Relaxed structures: RuPdNi2B2

Biaxial strain was applied to RuPdNi2B2 in the (010) plane. Positive strain is tensile. Indices refer to the conventional cell of the ordered crystal (Fmm2). The atoms and the rest of the lattice relaxed, so that the only stress is the imposed one.

RuPdNi2B2 (Fmm2), -0.8% biaxial strain in the (010) plane, relaxed in r2SCAN (VASP):
{"group": "Fmm2", "cell": {"a": 4.455, "b": 7.393, "c": 7.297}, "sites": [["B", "8b", 0.25, 0.25, 0.2564], ["Ni", "8c", 0, 0.1718, 0.9998], ["Pd", "4a", 0, 0, 0.6627], ["Ru", "4a", 0, 0, 0.325]]}

RuPdNi2B2 (Fmm2), -0.8% biaxial strain in the (010) plane, relaxed in PBEsol (VASP):
{"group": "Fmm2", "cell": {"a": 4.43, "b": 7.361, "c": 7.272}, "sites": [["B", "8b", 0.25, 0.25, 0.2441], ["Ni", "8c", 0, 0.1714, 0.0003], ["Pd", "4a", 0, 0, 0.3371], ["Ru", "4a", 0, 0, 0.6742]]}

RuPdNi2B2 (Fmm2), -1.6% biaxial strain in the (010) plane, relaxed in r2SCAN (VASP):
{"group": "Fmm2", "cell": {"a": 4.419, "b": 7.447, "c": 7.238}, "sites": [["B", "8b", 0.25, 0.25, 0.256], ["Ni", "8c", 0, 0.1717, 0.0001], ["Pd", "4a", 0, 0, 0.6628], ["Ru", "4a", 0, 0, 0.3249]]}

RuPdNi2B2 (Fmm2), -1.6% biaxial strain in the (010) plane, relaxed in PBEsol (VASP):
{"group": "Fmm2", "cell": {"a": 4.394, "b": 7.414, "c": 7.213}, "sites": [["B", "8b", 0.25, 0.25, 0.2444], ["Ni", "8c", 0, 0.1712, 0.9999], ["Pd", "4a", 0, 0, 0.337], ["Ru", "4a", 0, 0, 0.6743]]}

RuPdNi2B2 (Fmm2), -2.4% biaxial strain in the (010) plane, relaxed in r2SCAN (VASP):
{"group": "Fmm2", "cell": {"a": 4.384, "b": 7.502, "c": 7.179}, "sites": [["B", "8b", 0.25, 0.25, 0.2557], ["Ni", "8c", 0, 0.1716, 0.0004], ["Pd", "4a", 0, 0, 0.6629], ["Ru", "4a", 0, 0, 0.3248]]}

RuPdNi2B2 (Fmm2), -2.4% biaxial strain in the (010) plane, relaxed in PBEsol (VASP):
{"group": "Fmm2", "cell": {"a": 4.358, "b": 7.468, "c": 7.155}, "sites": [["B", "8b", 0.25, 0.25, 0.2554], ["Ni", "8c", 0, 0.1711, 0.0003], ["Pd", "4a", 0, 0, 0.6631], ["Ru", "4a", 0, 0, 0.3256]]}

RuPdNi2B2 (Fmm2), -2.4% biaxial strain in the (010) plane, other dimensions held, relaxed in r2SCAN (VASP):
{"group": "Fmm2", "cell": {"a": 4.384, "b": 7.34, "c": 7.179}, "sites": [["B", "8b", 0.25, 0.25, 0.2556], ["Ni", "8c", 0, 0.1709, 0.0001], ["Pd", "4a", 0, 0, 0.6628], ["Ru", "4a", 0, 0, 0.3258]]}

RuPdNi2B2 (Fmm2), -2.4% biaxial strain in the (010) plane, other dimensions held, relaxed in PBEsol (VASP):
{"group": "Fmm2", "cell": {"a": 4.358, "b": 7.31, "c": 7.155}, "sites": [["B", "8b", 0.25, 0.25, 0.2552], ["Ni", "8c", 0, 0.1705, 0.0001], ["Pd", "4a", 0, 0, 0.6629], ["Ru", "4a", 0, 0, 0.3265]]}
